Relaxed structures from a DFT study of Ge on Si's site in Si2CN4 (Aea2)

They can include metastable forms and reference structures, such as a clean host or a free molecule. Learned potentials proposed many of the starting structures, and made any amorphous part.

A periodic cell (C12GeN48Si23, charge +1, net moment 1 μB), relaxed in HSE06:
84
Lattice="10.9346 0 0 5.4673 -6.963 -7.2743 5.4673 6.963 -7.2743" pbc="T T T"
C 16.38 0.019 -14.331
C 10.93 -0.063 -14.243
N 13.882 -1.157 -11.876
N 19.298 -1.187 -11.893
C 13.687 0.026 -11.85
C 19.138 0.001 -11.903
N 18.972 1.186 -11.865
N 13.495 1.208 -11.766
Si 7.697 -4.17 -9.727
Si 13.13 -4.127 -9.708
Si 15.878 -2.85 -9.713
Si 10.398 -2.804 -9.71
Si 11.46 2.837 -9.704
Si 16.941 2.782 -9.716
Si 8.712 4.134 -9.691
Si 14.218 4.144 -9.695
N 10.749 -1.17 -9.463
C 10.937 0.015 -9.486
C 16.425 -0.045 -9.473
N 16.586 1.142 -9.486
N 11.126 1.198 -9.46
N 16.269 -1.234 -9.408
N 17.085 -3.867 -9.028
N 11.629 -3.758 -8.952
N 8.891 -3.183 -8.956
N 7.508 3.145 -8.95
N 12.964 3.229 -8.957
N 15.706 3.709 -8.955
N 10.233 3.784 -8.954
N 14.372 -3.206 -8.946
Ge 5.982 -4.181 -7.257
Si 11.471 -4.134 -7.277
Si 8.759 -2.813 -7.281
Si 14.178 -2.794 -7.279
Si 7.669 2.803 -7.273
Si 13.126 2.838 -7.288
Si 15.872 4.095 -7.29
Si 10.392 4.161 -7.286
N 13.745 -1.177 -7.078
C 13.623 0.016 -7.09
N 13.495 1.206 -7.059
N 16.26 5.723 -7.115
N 11.078 -5.756 -7.029
N 8.383 -1.189 -7.019
C 8.21 -0.003 -7.031
N 8.037 1.182 -6.985
N 10.744 5.796 -7.037
N 5.596 -5.857 -6.733
N 7.583 -3.791 -6.499
N 12.986 -3.788 -6.53
N 10.273 -3.151 -6.527
N 15.682 -3.087 -6.499
N 6.155 3.155 -6.524
N 11.618 3.204 -6.536
N 8.879 3.792 -6.537
N 14.36 3.777 -6.535
Si 13.14 -4.152 -4.856
Si 10.421 -2.804 -4.851
Si 11.472 2.83 -4.867
Si 14.2 4.149 -4.865
Si 8.738 4.156 -4.868
Si 7.682 -4.121 -4.828
Si 4.916 -2.785 -4.823
Si 6.001 2.834 -4.846
N 10.773 -1.174 -4.571
C 5.48 0.016 -4.552
C 10.933 0.014 -4.617
N 5.682 1.196 -4.557
N 11.092 1.202 -4.613
N 5.279 -1.165 -4.494
N 11.625 -3.786 -4.107
N 6.16 -3.749 -4.106
N 3.41 -3.18 -4.091
N 8.906 -3.162 -4.096
N 7.508 3.227 -4.102
N 12.986 3.177 -4.119
N 4.774 3.787 -4.107
N 10.243 3.787 -4.117
C 2.735 -0.022 -2.193
C 8.237 0.011 -2.204
N 2.632 1.173 -2.199
N 8.001 1.188 -2.215
N 2.838 -1.214 -2.137
N 8.476 -1.163 -2.148

A periodic cell (C12GeN48Si23, charge +2), relaxed in HSE06:
84
Lattice="10.9346 0 0 5.4673 -6.963 -7.2743 5.4673 6.963 -7.2743" pbc="T T T"
C 16.428 -0.005 -14.3
N 19.172 1.237 -11.979
C 19.148 0.043 -11.884
N 13.972 -1.184 -11.844
C 13.671 -0.024 -11.826
N 13.363 1.138 -11.767
N 19.138 -1.152 -11.748
N 10.214 -3.06 -11.325
N 17.086 3.038 -11.342
Si 7.813 -4.33 -9.742
Si 13.077 -4.158 -9.682
Si 15.818 -2.958 -9.713
Si 16.927 2.628 -9.676
Si 11.467 2.824 -9.658
Si 14.222 4.144 -9.691
Si 10.356 -2.767 -9.634
Si 8.684 4.038 -9.604
N 16.587 0.937 -9.458
C 16.549 -0.259 -9.401
C 10.897 0.018 -9.376
N 11.182 1.178 -9.43
N 16.521 -1.481 -9.292
N 10.609 -1.145 -9.271
N 17.02 -4.273 -8.976
N 11.591 -3.745 -8.916
N 8.831 -3.238 -8.897
N 14.35 -3.238 -8.9
N 7.496 3.001 -8.904
N 12.975 3.246 -8.923
N 10.225 3.738 -8.901
N 15.727 3.674 -8.943
N 16.402 -5.411 -8.117
N 16.328 6.105 -7.634
Si 14.11 -2.699 -7.266
Si 13.194 2.924 -7.25
Si 15.895 4.231 -7.344
Si 11.464 -4.147 -7.243
Si 8.756 -2.816 -7.224
N 13.734 -1.065 -7.182
Si 7.647 2.787 -7.203
Si 10.413 4.14 -7.239
Ge 5.969 -3.924 -7.09
C 13.708 0.134 -7.088
N 11.174 -5.787 -6.985
N 8.279 -1.219 -6.966
N 13.691 1.328 -6.961
N 10.749 5.778 -7.02
C 8.079 -0.032 -6.926
N 7.846 1.143 -6.834
N 12.957 -3.695 -6.488
N 10.248 -3.194 -6.485
N 11.667 3.2 -6.493
N 6.175 3.406 -6.481
N 8.906 3.728 -6.497
N 14.389 4.001 -6.527
N 7.595 -3.853 -6.437
N 15.617 -2.958 -6.4
Si 13.158 -4.132 -4.834
Si 10.436 -2.886 -4.801
Si 11.497 2.745 -4.85
Si 5.951 2.942 -4.824
Si 8.736 4.122 -4.835
Si 14.167 4.239 -4.808
Si 7.667 -4.175 -4.742
Si 4.891 -2.672 -4.686
N 5.511 1.314 -4.679
C 11.021 -0.085 -4.594
C 5.386 0.131 -4.553
N 11.197 1.105 -4.593
N 10.859 -1.271 -4.526
N 5.249 -1.057 -4.386
N 6.133 -3.724 -4.068
N 8.914 -3.227 -4.064
N 7.474 3.231 -4.067
N 13.002 3.152 -4.076
N 10.23 3.656 -4.084
N 3.377 -3.132 -4.02
N 2.783 1.048 -2.26
N 8.503 -1.167 -2.186
C 8.192 -0.008 -2.223
N 7.909 1.157 -2.209
C 2.794 -0.149 -2.134
N 2.778 -1.327 -1.943
C 10.985 0.256 -0.713

A periodic cell (C12GeN48Si23, charge +2), relaxed in DD-RSH-CAM:
84
Lattice="10.9346 0 0 5.4673 -6.963 -7.2743 5.4673 6.963 -7.2743" pbc="T T T"
C 16.418 -0.004 -14.314
C 13.665 -0.012 -11.863
C 19.142 0.026 -11.889
N 13.374 1.147 -11.858
N 19.074 1.212 -11.942
N 13.944 -1.171 -11.837
N 19.22 -1.161 -11.797
N 17.09 3.089 -11.319
Si 7.807 -4.314 -9.724
Si 13.085 -4.165 -9.669
Si 15.804 -2.941 -9.7
Si 16.927 2.651 -9.667
Si 14.206 4.14 -9.673
Si 10.371 -2.79 -9.637
Si 11.463 2.81 -9.649
Si 8.696 4.041 -9.605
N 16.618 0.952 -9.468
N 10.646 -1.16 -9.356
C 16.536 -0.233 -9.412
C 10.916 0.002 -9.423
N 11.186 1.16 -9.449
N 16.469 -1.445 -9.306
N 17.025 -4.245 -8.96
N 11.603 -3.75 -8.898
N 14.352 -3.251 -8.88
N 8.85 -3.24 -8.885
N 7.481 3.058 -8.888
N 12.962 3.24 -8.906
N 10.218 3.71 -8.882
N 15.708 3.664 -8.927
N 16.45 -5.384 -8.093
N 16.315 6.135 -7.661
Si 15.885 4.181 -7.329
Si 11.46 -4.153 -7.229
Si 8.772 -2.794 -7.221
Si 14.11 -2.722 -7.245
Si 7.657 2.804 -7.201
Si 13.169 2.9 -7.24
Si 10.41 4.145 -7.23
Ge 5.981 -3.916 -7.083
N 13.763 -1.085 -7.15
C 13.678 0.104 -7.079
N 11.166 -5.794 -7
N 8.36 -1.176 -7.011
C 8.131 -0.004 -6.97
N 13.602 1.289 -6.976
N 10.735 5.787 -7.042
N 7.882 1.16 -6.886
N 12.95 -3.709 -6.469
N 10.246 -3.201 -6.467
N 11.662 3.222 -6.469
N 6.177 3.386 -6.465
N 8.904 3.745 -6.479
N 14.394 3.936 -6.511
N 7.586 -3.767 -6.415
N 15.606 -3.006 -6.386
Si 13.146 -4.139 -4.816
Si 10.43 -2.865 -4.79
Si 11.483 2.76 -4.831
Si 5.963 2.909 -4.809
Si 8.726 4.137 -4.819
Si 14.176 4.208 -4.802
Si 7.673 -4.157 -4.742
Si 4.892 -2.698 -4.687
N 5.583 1.271 -4.673
C 10.992 -0.06 -4.6
C 5.408 0.1 -4.571
N 11.184 1.119 -4.591
N 10.808 -1.236 -4.549
N 5.227 -1.075 -4.433
N 12.984 3.17 -4.053
N 10.217 3.668 -4.066
N 6.144 -3.722 -4.05
N 3.394 -3.176 -4.008
N 8.92 -3.234 -4.041
N 7.471 3.239 -4.049
N 4.737 3.832 -4.038
N 8.469 -1.174 -2.185
C 2.805 -0.132 -2.158
C 8.189 -0.014 -2.224
N 2.735 1.06 -2.246
N 7.937 1.151 -2.219
N 2.849 -1.304 -2.01
C 10.99 0.278 -0.716

A periodic cell (C12GeN48Si23), relaxed in DD-RSH-CAM:
84
Lattice="10.9346 0 0 5.4673 -6.963 -7.2743 5.4673 6.963 -7.2743" pbc="T T T"
C 10.91 -0.067 -14.29
C 16.393 0.008 -14.348
N 13.86 -1.168 -11.901
N 19.351 -1.171 -11.91
C 13.667 0.008 -11.888
C 19.144 0.003 -11.923
N 18.935 1.175 -11.894
N 13.474 1.183 -11.831
Si 7.692 -4.154 -9.713
Si 13.143 -4.143 -9.688
Si 10.411 -2.811 -9.693
Si 15.868 -2.822 -9.708
Si 11.464 2.826 -9.69
Si 16.938 2.8 -9.695
Si 8.721 4.137 -9.676
Si 14.212 4.152 -9.679
N 10.73 -1.166 -9.477
N 16.22 -1.191 -9.458
C 10.934 0.008 -9.496
C 16.414 -0.016 -9.497
N 11.138 1.182 -9.471
N 16.608 1.158 -9.492
N 17.102 -3.791 -9.005
N 11.643 -3.749 -8.929
N 8.912 -3.211 -8.932
N 14.376 -3.206 -8.927
N 7.5 3.183 -8.927
N 12.965 3.222 -8.933
N 15.702 3.72 -8.93
N 10.23 3.76 -8.929
Ge 5.974 -4.164 -7.251
Si 11.472 -4.142 -7.263
Si 8.755 -2.823 -7.264
Si 14.175 -2.789 -7.267
Si 7.676 2.799 -7.263
Si 13.133 2.836 -7.269
Si 15.887 4.094 -7.269
Si 10.397 4.154 -7.266
N 11.122 -5.78 -7.05
N 13.771 -1.163 -7.09
C 8.218 -0.011 -7.07
C 13.623 0.018 -7.092
N 13.471 1.199 -7.054
N 5.362 5.71 -7.075
N 10.73 5.796 -7.056
N 8.387 -1.19 -7.05
N 8.051 1.169 -7.047
N 5.507 -5.847 -6.883
N 7.566 -3.778 -6.475
N 12.971 -3.76 -6.505
N 10.257 -3.186 -6.505
N 15.662 -3.105 -6.471
N 6.168 3.147 -6.502
N 11.633 3.218 -6.511
N 8.894 3.764 -6.513
N 14.376 3.757 -6.512
Si 7.686 -4.139 -4.809
Si 13.138 -4.147 -4.839
Si 4.92 -2.79 -4.802
Si 10.415 -2.806 -4.836
Si 6.008 2.814 -4.827
Si 11.47 2.829 -4.847
Si 8.73 4.155 -4.849
Si 14.212 4.151 -4.85
N 10.755 -1.166 -4.615
C 5.461 0.012 -4.57
C 10.944 0.011 -4.642
N 5.677 1.182 -4.567
N 11.135 1.188 -4.627
N 5.244 -1.158 -4.526
N 11.637 -3.759 -4.081
N 6.166 -3.746 -4.082
N 3.421 -3.206 -4.064
N 8.914 -3.186 -4.07
N 7.511 3.212 -4.079
N 12.982 3.204 -4.1
N 4.777 3.767 -4.085
N 10.233 3.771 -4.099
N 2.902 -1.189 -2.174
N 8.44 -1.166 -2.17
C 2.733 -0.01 -2.211
C 8.222 0.005 -2.207
N 2.561 1.17 -2.202
N 8.005 1.177 -2.203

A periodic cell (C12GeN48Si23, charge -1, net moment 1 μB), relaxed in DD-RSH-CAM:
84
Lattice="10.9346 0 0 5.4673 -6.963 -7.2743 5.4673 6.963 -7.2743" pbc="T T T"
C 16.387 0.017 -14.369
C 10.935 -0.177 -13.773
N 11.041 0.915 -13.314
N 13.815 -1.158 -11.956
N 19.397 -1.162 -11.935
C 13.699 0.027 -11.868
C 19.135 0.002 -11.941
N 18.849 1.159 -11.902
N 13.601 1.208 -11.73
Si 7.675 -4.116 -9.734
Si 13.169 -4.124 -9.698
Si 10.419 -2.812 -9.709
Si 15.889 -2.779 -9.723
Si 11.478 2.834 -9.698
Si 16.939 2.851 -9.708
Si 8.732 4.151 -9.696
Si 14.216 4.164 -9.688
N 10.735 -1.16 -9.513
N 16.134 -1.114 -9.52
C 10.94 0.015 -9.514
C 16.371 0.049 -9.524
N 11.142 1.189 -9.464
N 16.601 1.218 -9.487
N 17.148 -3.659 -9.045
N 8.932 -3.225 -8.952
N 11.662 -3.733 -8.948
N 14.394 -3.186 -8.942
N 7.508 3.205 -8.938
N 12.981 3.215 -8.939
N 10.241 3.776 -8.94
N 15.714 3.772 -8.937
Ge 5.923 -4.423 -7.267
Si 11.473 -4.125 -7.284
Si 8.716 -2.873 -7.276
Si 14.217 -2.814 -7.267
Si 7.686 2.782 -7.282
Si 13.143 2.824 -7.276
Si 15.908 4.115 -7.262
Si 10.403 4.156 -7.276
N 11.112 -5.771 -7.097
N 8.337 -1.224 -7.079
N 13.811 -1.176 -7.085
C 8.212 -0.039 -7.109
C 13.639 0.001 -7.091
N 8.092 1.15 -7.101
N 13.458 1.18 -7.055
N 10.725 5.803 -7.055
N 5.381 5.698 -7.027
N 7.555 -3.843 -6.492
N 12.973 -3.763 -6.521
N 10.253 -3.179 -6.524
N 15.682 -3.171 -6.485
N 6.174 3.099 -6.522
N 11.641 3.226 -6.525
N 14.39 3.736 -6.527
N 8.898 3.757 -6.53
Si 13.138 -4.143 -4.851
Si 10.406 -2.786 -4.857
Si 11.475 2.858 -4.854
Si 14.236 4.149 -4.875
Si 8.73 4.17 -4.87
Si 7.695 -4.15 -4.828
Si 4.935 -2.829 -4.843
Si 6.027 2.79 -4.842
N 10.748 -1.137 -4.666
C 10.934 0.04 -4.666
N 5.23 -1.174 -4.589
C 5.475 -0.011 -4.594
N 11.117 1.218 -4.63
N 5.72 1.157 -4.55
N 6.19 -3.731 -4.075
N 11.643 -3.717 -4.097
N 3.439 -3.233 -4.071
N 8.913 -3.159 -4.083
N 7.525 3.211 -4.093
N 13.005 3.211 -4.137
N 4.796 3.751 -4.103
N 10.242 3.82 -4.127
N 2.929 -1.167 -2.228
N 8.391 -1.16 -2.185
C 2.719 0.009 -2.25
C 8.22 0.019 -2.21
N 2.511 1.182 -2.236
N 8.04 1.197 -2.196

A periodic cell (C12GeN48Si23, charge -2), relaxed in DD-RSH-CAM:
84
Lattice="10.9346 0 0 5.4673 -6.963 -7.2743 5.4673 6.963 -7.2743" pbc="T T T"
C 16.379 0.029 -14.403
C 10.877 -0.486 -13.345
N 10.947 0.24 -12.439
N 13.856 -1.126 -11.965
C 19.067 -0.02 -11.952
N 19.224 -1.203 -11.925
C 13.716 0.06 -11.905
N 18.829 1.149 -11.929
N 13.647 1.245 -11.79
Si 7.656 -4.11 -9.742
Si 13.156 -4.104 -9.723
Si 10.404 -2.788 -9.732
Si 15.888 -2.785 -9.727
Si 11.471 2.834 -9.728
Si 16.925 2.858 -9.72
Si 8.726 4.157 -9.72
Si 14.208 4.18 -9.711
N 10.72 -1.144 -9.51
N 16.126 -1.111 -9.535
C 10.934 0.029 -9.528
C 16.366 0.051 -9.532
N 16.599 1.221 -9.488
N 11.144 1.2 -9.438
N 17.129 -3.677 -9.058
N 11.648 -3.721 -8.972
N 8.921 -3.21 -8.971
N 14.38 -3.177 -8.963
N 7.496 3.224 -8.956
N 12.969 3.235 -8.96
N 10.232 3.778 -8.963
N 15.701 3.782 -8.957
Ge 5.878 -4.57 -7.319
Si 11.47 -4.109 -7.305
Si 8.711 -2.85 -7.291
Si 14.212 -2.798 -7.282
Si 7.667 2.811 -7.295
Si 13.127 2.835 -7.297
Si 10.39 4.166 -7.3
Si 15.891 4.168 -7.279
N 11.097 -5.758 -7.132
N 8.396 -1.18 -7.119
N 13.729 -1.171 -7.133
C 8.23 -0.004 -7.132
C 13.586 0.008 -7.127
N 8.076 1.182 -7.106
N 13.426 1.19 -7.081
N 16.259 5.747 -7.095
N 10.725 5.814 -7.091
N 7.554 -3.783 -6.513
N 12.972 -3.768 -6.54
N 10.258 -3.161 -6.545
N 15.675 -3.099 -6.52
N 6.157 3.119 -6.543
N 11.623 3.238 -6.542
N 14.37 3.731 -6.543
N 8.885 3.784 -6.546
Si 13.137 -4.152 -4.871
Si 7.693 -4.119 -4.872
Si 4.932 -2.816 -4.884
Si 10.408 -2.783 -4.875
Si 6.004 2.816 -4.868
Si 11.459 2.862 -4.869
Si 14.202 4.145 -4.894
Si 8.724 4.201 -4.883
N 10.766 -1.137 -4.675
C 10.921 0.044 -4.686
N 11.071 1.225 -4.663
N 5.234 -1.158 -4.567
C 5.461 0.008 -4.593
N 5.689 1.182 -4.564
N 12.994 3.174 -4.156
N 6.183 -3.725 -4.104
N 11.639 -3.721 -4.112
N 3.435 -3.229 -4.094
N 8.911 -3.136 -4.104
N 7.506 3.239 -4.117
N 4.774 3.775 -4.124
N 10.231 3.826 -4.138
N 2.933 -1.158 -2.252
C 2.714 0.016 -2.256
N 8.36 -1.144 -2.224
C 8.202 0.035 -2.24
N 2.509 1.189 -2.234
N 8.023 1.215 -2.23

A periodic cell (C12GeN48Si23, charge +1, net moment 1 μB), relaxed in DD-RSH-CAM:
84
Lattice="10.9346 0 0 5.4673 -6.963 -7.2743 5.4673 6.963 -7.2743" pbc="T T T"
C 10.936 -0.08 -14.254
C 16.393 0.01 -14.346
N 13.844 -1.166 -11.911
N 19.352 -1.165 -11.944
C 13.661 0.011 -11.904
C 19.147 0.01 -11.938
N 13.456 1.186 -11.871
N 18.957 1.185 -11.907
Si 7.702 -4.158 -9.722
Si 13.143 -4.148 -9.69
Si 10.417 -2.805 -9.693
Si 15.861 -2.814 -9.722
Si 11.454 2.828 -9.691
Si 16.945 2.783 -9.71
Si 8.712 4.141 -9.675
Si 14.206 4.153 -9.681
N 10.737 -1.165 -9.476
C 10.934 0.011 -9.494
C 16.417 -0.024 -9.493
N 16.612 1.149 -9.496
N 11.132 1.186 -9.474
N 16.224 -1.2 -9.442
N 17.095 -3.8 -9.028
N 11.644 -3.754 -8.934
N 8.913 -3.209 -8.937
N 14.381 -3.214 -8.928
N 7.494 3.18 -8.926
N 12.956 3.23 -8.936
N 15.7 3.696 -8.933
N 10.223 3.768 -8.934
Si 11.473 -4.147 -7.266
Ge 6.01 -4.049 -7.266
Si 8.785 -2.805 -7.27
Si 14.159 -2.786 -7.274
Si 7.692 2.797 -7.267
Si 13.106 2.823 -7.277
Si 15.851 3.983 -7.28
Si 10.396 4.162 -7.27
N 8.4 -1.182 -7.052
N 13.787 -1.162 -7.085
C 8.212 -0.007 -7.063
C 13.626 0.018 -7.092
N 13.464 1.197 -7.059
N 16.211 5.71 -7.074
N 10.727 5.798 -7.054
N 11.123 -5.778 -7.048
N 8.017 1.168 -7.03
N 5.633 -5.866 -6.811
N 7.591 -3.763 -6.478
N 12.974 -3.767 -6.513
N 10.27 -3.178 -6.507
N 15.643 -3.126 -6.465
N 6.185 3.19 -6.494
N 11.624 3.219 -6.511
N 14.362 3.748 -6.514
N 8.891 3.772 -6.517
Si 8.729 4.157 -4.852
Si 7.688 -4.129 -4.806
Si 13.142 -4.139 -4.845
Si 4.916 -2.784 -4.794
Si 10.42 -2.802 -4.837
Si 6.008 2.817 -4.814
Si 11.466 2.823 -4.848
Si 14.206 4.155 -4.843
N 10.761 -1.168 -4.606
C 5.455 0.017 -4.597
C 10.947 0.009 -4.638
N 5.663 1.189 -4.602
N 11.133 1.186 -4.623
N 5.248 -1.155 -4.548
N 11.638 -3.765 -4.087
N 6.165 -3.743 -4.085
N 3.421 -3.196 -4.062
N 8.914 -3.182 -4.069
N 7.51 3.211 -4.079
N 12.984 3.203 -4.104
N 4.777 3.776 -4.089
N 10.232 3.775 -4.105
N 2.877 -1.19 -2.155
C 2.725 -0.01 -2.201
C 8.243 0.003 -2.189
N 2.555 1.172 -2.186
N 8.015 1.171 -2.201
N 8.493 -1.163 -2.118
